Relaxed structures: Rb2PtS2

A uniaxial stress strained Rb2PtS2 along [100]. Positive strain is tensile. The atoms and the rest of the lattice relaxed, so that the only stress is the imposed one.

Rb2PtS2 (Immm), -1.2% uniaxial strain along [100], relaxed in PBE (VASP):
{"group": "Immm", "cell": {"a": 3.642, "b": 7.409, "c": 10.034}, "sites": [["Pt", "2a", 0, 0, 0], ["Rb", "4j", 0, 0.5, 0.1929], ["S", "4h", 0, 0.2926, 0.5]]}

Rb2PtS2 (Immm), -2.4% uniaxial strain along [100], relaxed in PBE (VASP):
{"group": "Immm", "cell": {"a": 3.598, "b": 7.447, "c": 10.05}, "sites": [["Pt", "2a", 0, 0, 0], ["Rb", "4j", 0, 0.5, 0.1934], ["S", "4h", 0, 0.2918, 0.5]]}

Rb2PtS2 (Immm), -3.6% uniaxial strain along [100], relaxed in PBE (VASP):
{"group": "Immm", "cell": {"a": 3.553, "b": 7.485, "c": 10.066}, "sites": [["Pt", "2a", 0, 0, 0], ["Rb", "4j", 0, 0.5, 0.1939], ["S", "4h", 0, 0.2909, 0.5]]}

Rb2PtS2 (Immm), -3.6% uniaxial strain along [100], other dimensions held, relaxed in PBE (VASP):
{"group": "Immm", "cell": {"a": 3.553, "b": 7.372, "c": 10.019}, "sites": [["Pt", "2a", 0, 0, 0], ["Rb", "4j", 0, 0.5, 0.1941], ["S", "4h", 0, 0.2884, 0.5]]}
